Relaxed structures: CeRu2CP

In CeRu2CP, a fraction x of the Ce atoms was replaced by Nd. Every composition used one cell of 10 atoms with 2 of these sites, and the atoms and the lattice relaxed.

CeRu2CP (Cmcm), relaxed in PBEsol (VASP):
{"group": "Cmcm", "cell": {"a": 3.819, "b": 10.955, "c": 7.002}, "sites": [["C", "4a", 0, 0, 0], ["Ce", "4c", 0, 0.4509, 0.75], ["P", "4c", 0, 0.2725, 0.25], ["Ru", "8f", 0, 0.1674, 0.5545]]}
